Tetragonal SmNi4B4 from first principles

The starting structure is that of TbIr4B4 (P42/n), with Tb replaced by Sm, and Ir replaced by Ni.

Method
VASP relaxed the atoms and the lattice in PBE, with PBE PAW potentials (B, Ni_pv, Sm_3), a 520 eV cutoff, Gaussian smearing of 0.1 eV and 4×4×7 k-points along the computed cell's own vectors. The spins are collinear and spin–orbit coupling is left out, so no moment has an orbital part. An atom's moment is the part within a sphere round it, so the atoms' moments needn't add up to the cell's.

Computing times, on virtual CPUs of a shared server
Method | k-points | Work | Runs | Total CPU time
PBE (VASP) | 4×4×7 | 1 cell of 18 atoms, relaxed | 4 | 62 min
A total includes any relaxation, mostly from another method's geometry, and further runs for band edges, spin states, other properties or references, whose cells and meshes can differ.

The 4f electrons of Sm are frozen in the core, as in Sm³⁺, so no computed moment includes theirs. By Hund's rules the free ion has 0.71 μB, from spin and orbit together, and a crystal's field can lower that. The PBE formation energy is against the pure elements, each relaxed by the same method, and has no fitted corrections. In a test on known compounds, such values lay typically 0.05 eV per atom from measured enthalpies, and over 0.18 in one case of ten. It doesn't show whether the crystal is stable against other compounds.

Structure
The crystal is tetragonal (P42/n). Its 18-atom cell in JSON:
{"lattice_angstrom": [[7.1607, 0.0, 0.0], [0.0, 7.1607, 0.0], [0.0, 0.0, 3.7534]], "species": ["B", "B", "B", "B", "B", "B", "B", "B", "Ni", "Ni", "Ni", "Ni", "Ni", "Ni", "Ni", "Ni", "Sm", "Sm"], "fractional": [[0.2927, 0.832, 0.8995], [0.7073, 0.168, 0.8995], [0.168, 0.2927, 0.1005], [0.832, 0.7073, 0.1005], [0.668, 0.7927, 0.3995], [0.332, 0.2073, 0.3995], [0.7927, 0.332, 0.6005], [0.2073, 0.668, 0.6005], [0.6454, 0.8951, 0.8989], [0.3546, 0.1049, 0.8989], [0.8951, 0.3546, 0.1011], [0.1049, 0.6454, 0.1011], [0.3951, 0.8546, 0.3989], [0.6049, 0.1454, 0.3989], [0.1454, 0.3951, 0.6011], [0.8546, 0.6049, 0.6011], [0.5, 0.5, 0.0], [0.0, 0.0, 0.5]]}

Spin moments in μB, without the 4f electrons of Sm, in the same order of atoms:
PBE: 0.00 0.00 0.00 0.00 0.00 0.00 0.00 0.00 0.00 0.00 0.00 0.00 0.00 0.00 0.00 0.00 0.00 0.00

Results
Property | Method and value
Net spin moment of the 18-atom cell, without the 4f electrons of Sm | PBE gives 0.00 μB
Formation energy | PBE gives −0.404 eV/atom
Volume | PBE gives 10.69 Å³ per atom

In PBE the state given has no atom with a moment of 0.1 μB or more, and no gap or one of under 0.1 eV. Its spins started with sizes of 1.5 μB on Ni. The crystal was first relaxed from a start with parallel spins, and two other patterns of signs were then tried at that geometry. Both ended with much the same moments as the first. An order that wasn't tried may lie lower. The relaxation kept the symmetry of the atoms and their starting spins. Any distortions of under 0.02 Å were then averaged out.